CaIrGe3 (I4mm)

CaIrGe3 was derived from CaIrSn3 (I4mm) by replacing Sn by Ge.

Method
The DFT code relaxed the cell in r2SCAN, with the DFT code's soft PAW datasets, plane waves to 500 eV, Gaussian smearing of 0.1 eV. A copy was also relaxed with PBEsol.

Computing times, on virtual CPUs of a shared AMD EPYC server
Method | k-points | One run
r2SCAN | 9×9×9 | 66 s on 1 CPU
PBEsol | 9×9×9 | 46 s on 1 CPU
r2SCAN+SOC | 9×9×9 | 2 min on 1 CPU
HSE06 | 7×7×7 | 67 s on 4 CPUs
One run is the wall time to compute the 5-atom cell from scratch, at fixed geometry with those k-points, plus any analysis of its bands, orbitals and charges, which differs between methods.

The plasma energy is the unscreened one, from the bands' slopes on the Fermi surface, which was sampled on a fine grid of its own, and not on the k-mesh. It is not the plasmon's energy, which is shifted by transitions between bands. Among metals that have been measured, Drude fits to optical data mostly come within 10% of such values for simple and noble metals. They are up to about 40% lower for transition metals and their compounds, and lower still for strongly correlated ones. The mean over directions is a root mean square. Spin-orbit coupling can matter with Ir: in tests on metals with 5d elements, it lowered the plasma energy by 5% typically and 17% at most. The resistivity is only the part that phonons cause in a perfect, ordered crystal, by the Boltzmann equation with harmonic phonons and no thermal expansion. In tests, half of 74 compounds measured 1.1 to 2 times r2SCAN's value, or 1.2 to 2.1 times PBEsol's, in part from their defects. A quarter measured more, carbides often several times as much, and a few about a third less than was computed. Spin-orbit coupling is left out, and can matter with Ir: in tests with Ta, W, Re, Ir and Pt, leaving it out put the resistivity 4 to 36% low. The mean over directions is the inverse of the mean conductivity, and is near a polycrystal's value.

Structure
data_CaIrGe3
_symmetry_space_group_name_H-M 'I4mm'
_symmetry_Int_Tables_number 107
_cell_length_a 4.411
_cell_length_b 4.411
_cell_length_c 10.013
_cell_angle_alpha 90
_cell_angle_beta 90
_cell_angle_gamma 90
loop_
_atom_site_label
_atom_site_fract_x
_atom_site_fract_y
_atom_site_fract_z
Ca1 0 0 0.9995
Ge1 0 0 0.4121
Ge2 0 0.5 0.2546
Ir1 0 0 0.6484

Properties
Formation energy (eV/atom): r2SCAN gives −0.533, PBEsol gives −0.541
Volume per atom (Å³): r2SCAN gives 19.48, PBEsol gives 19.22
Resistivity from phonons at 300 K (mean over directions), in μΩ cm: r2SCAN gives 31.6, PBEsol gives 29.9
Drude plasma energy (mean over directions), in eV: r2SCAN gives 4.20, PBEsol gives 4.13

It has no band gap in r2SCAN, and the states at the Fermi level are mainly Ge p and Ir d. It has none in HSE06 either.

Stability
At 0 K, r2SCAN finds no imaginary vibration in a supercell of 135 atoms.